Relaxed structures: Nb3V2Cr

In Nb3V2Cr, a fraction x of the Cr atoms was replaced by Fe. Every composition used one cell of 12 atoms with 2 of these sites, and the atoms and the lattice relaxed.

Nb3V2Cr (P2/m), relaxed in PBEsol (our DFT code):
{"group": "P2/m", "cell": {"a": 4.361, "b": 3.097, "c": 6.985, "beta": 108.19}, "sites": [["Cr", "1e", 0.5, 0.5, 0], ["Nb", "1a", 0, 0, 0], ["Nb", "2m", 0.3368, 0, 0.6737], ["V", "2n", 0.1675, 0.5, 0.3352]]}

Nb3V2Cr (P2/m), relaxed in vdW-DF2 (VASP):
{"group": "P2/m", "cell": {"a": 4.435, "b": 3.189, "c": 7.28, "beta": 107.68}, "sites": [["Cr", "1e", 0.5, 0.5, 0], ["Nb", "1a", 0, 0, 0], ["Nb", "2m", 0.3372, 0, 0.6744], ["V", "2n", 0.1684, 0.5, 0.3371]]}

Nb3V2Cr (P2/m), relaxed in HSE06 (our DFT code):
{"group": "P2/m", "cell": {"a": 4.21, "b": 3.136, "c": 7.24, "beta": 106.79}, "sites": [["Cr", "1e", 0.5, 0.5, 0], ["Nb", "1a", 0, 0, 0], ["Nb", "2m", 0.3402, 0, 0.6806], ["V", "2n", 0.1721, 0.5, 0.345]]}

Nb6V4CrFe (C2/m), relaxed in vdW-DF2 (VASP):
{"group": "C2/m", "cell": {"a": 8.935, "b": 6.363, "c": 7.196, "beta": 108.06}, "sites": [["Cr", "2b", 0, 0.5, 0], ["Fe", "2a", 0, 0, 0], ["Nb", "4e", 0.25, 0.25, 0], ["Nb", "8j", 0.0814, 0.2504, 0.326], ["V", "4i", 0.1661, 0.5, 0.6666], ["V", "4i", 0.1667, 0, 0.6647]]}

Nb6V4CrFe (C2/m), relaxed in r2SCAN (our DFT code):
{"group": "C2/m", "cell": {"a": 8.618, "b": 6.233, "c": 7.122, "beta": 107.57}, "sites": [["Cr", "2b", 0, 0.5, 0], ["Fe", "2a", 0, 0, 0], ["Nb", "4e", 0.25, 0.25, 0], ["Nb", "8j", 0.0811, 0.2502, 0.3251], ["V", "4i", 0.1658, 0.5, 0.6661], ["V", "4i", 0.1666, 0, 0.664]]}

Nb6V4CrFe (C2/m), relaxed in HSE06 (our DFT code):
{"group": "C2/m", "cell": {"a": 8.455, "b": 6.171, "c": 7.247, "beta": 106.86}, "sites": [["Cr", "2b", 0, 0.5, 0], ["Fe", "2a", 0, 0, 0], ["Nb", "4e", 0.25, 0.25, 0], ["Nb", "8j", 0.0805, 0.2504, 0.3223], ["V", "4i", 0.1652, 0.5, 0.6647], ["V", "4i", 0.1665, 0, 0.6628]]}

Nb3V2Fe (P2/m), relaxed in PBEsol (our DFT code):
{"group": "P2/m", "cell": {"a": 4.367, "b": 3.079, "c": 6.904, "beta": 108.43}, "sites": [["Fe", "1e", 0.5, 0.5, 0], ["Nb", "1a", 0, 0, 0], ["Nb", "2m", 0.3367, 0, 0.6736], ["V", "2n", 0.1656, 0.5, 0.3309]]}

Nb3V2Fe (P2/m), relaxed in r2SCAN (our DFT code):
{"group": "P2/m", "cell": {"a": 4.394, "b": 3.094, "c": 6.993, "beta": 108.3}, "sites": [["Fe", "1e", 0.5, 0.5, 0], ["Nb", "1a", 0, 0, 0], ["Nb", "2m", 0.3373, 0, 0.6742], ["V", "2n", 0.1656, 0.5, 0.3314]]}
